Relaxed structures: MnFe2Al

Hydrostatic pressure was applied to MnFe2Al. The atoms and the lattice relaxed at each pressure.

MnFe2Al (I4/mmm), at 3 GPa, spin-polarized, relaxed in PBEsol (VASP):
{"group": "I4/mmm", "cell": {"a": 3.942, "c": 5.566}, "sites": [["Al", "2a", 0, 0, 0], ["Fe", "4d", 0, 0.5, 0.25], ["Mn", "2b", 0, 0, 0.5]]}

MnFe2Al (I4/mmm), at 6 GPa, spin-polarized, relaxed in PBEsol (VASP):
{"group": "I4/mmm", "cell": {"a": 3.927, "c": 5.542}, "sites": [["Al", "2a", 0, 0, 0], ["Fe", "4d", 0, 0.5, 0.25], ["Mn", "2b", 0, 0, 0.5]]}

MnFe2Al (I4/mmm), at 12 GPa, spin-polarized, relaxed in PBEsol (VASP):
{"group": "I4/mmm", "cell": {"a": 3.898, "c": 5.5}, "sites": [["Al", "2a", 0, 0, 0], ["Fe", "4d", 0, 0.5, 0.25], ["Mn", "2b", 0, 0, 0.5]]}
